Relaxed structures: La4PoTe3

One point defect at a time was put into La4PoTe3: La vacancy (next to 6 Te); Te vacancy; Po vacancy. The perfect cell has 32 atoms. In each cell the atoms and the lattice relaxed.

A neutral La vacancy (next to 6 Te) in La4PoTe3 (Pm-3m), 32-atom cell, relaxed in r2SCAN:
{"group": "Im-3m", "cell": {"a": 13.057}, "sites": [["La", "6b", 0, 0, 0.5], ["La", "24h", 0, 0.2504, 0.2504], ["Po", "8c", 0.25, 0.25, 0.25], ["Te", "12d", 0, 0.25, 0.5], ["Te", "12e", 0, 0, 0.2474]]}

A neutral La vacancy (next to 6 Te) in La4PoTe3 (Pm-3m), 32-atom cell, relaxed in PBEsol:
{"group": "Im-3m", "cell": {"a": 12.848}, "sites": [["La", "6b", 0, 0, 0.5], ["La", "24h", 0, 0.2503, 0.2503], ["Po", "8c", 0.25, 0.25, 0.25], ["Te", "12d", 0, 0.25, 0.5], ["Te", "12e", 0, 0, 0.2453]]}

A neutral Te vacancy in La4PoTe3 (Pm-3m), 32-atom cell, relaxed in r2SCAN:
{"group": "I4/mmm", "cell": {"a": 13.032, "c": 13.03}, "sites": [["La", "4d", 0, 0.5, 0.25], ["La", "4e", 0, 0, 0.2512], ["La", "8f", 0.25, 0.25, 0.25], ["La", "8i", 0, 0.2518, 0], ["La", "8j", 0, 0.2501, 0.5], ["Po", "8h", 0.2496, 0.2496, 0], ["Te", "2b", 0, 0, 0.5], ["Te", "4c", 0, 0.5, 0], ["Te", "16n", 0, 0.2495, 0.2495]]}

A neutral Te vacancy in La4PoTe3 (Pm-3m), 32-atom cell, relaxed in PBEsol:
{"group": "I4/mmm", "cell": {"a": 12.826, "c": 12.823}, "sites": [["La", "4d", 0, 0.5, 0.25], ["La", "4e", 0, 0, 0.2518], ["La", "8f", 0.25, 0.25, 0.25], ["La", "8i", 0, 0.2522, 0], ["La", "8j", 0, 0.25, 0.5], ["Po", "8h", 0.2496, 0.2496, 0], ["Te", "2b", 0, 0, 0.5], ["Te", "4c", 0, 0.5, 0], ["Te", "16n", 0, 0.2495, 0.2495]]}

A neutral Po vacancy in La4PoTe3 (Pm-3m), 32-atom cell, relaxed in r2SCAN:
{"group": "Im-3m", "cell": {"a": 12.993}, "sites": [["La", "8c", 0.25, 0.25, 0.25], ["La", "12d", 0, 0.25, 0.5], ["La", "12e", 0, 0, 0.2402], ["Po", "6b", 0, 0, 0.5], ["Te", "24h", 0, 0.2498, 0.2498]]}

A neutral Po vacancy in La4PoTe3 (Pm-3m), 32-atom cell, relaxed in PBEsol:
{"group": "Im-3m", "cell": {"a": 12.787}, "sites": [["La", "8c", 0.25, 0.25, 0.25], ["La", "12d", 0, 0.25, 0.5], ["La", "12e", 0, 0, 0.2427], ["Po", "6b", 0, 0, 0.5], ["Te", "24h", 0, 0.2497, 0.2497]]}
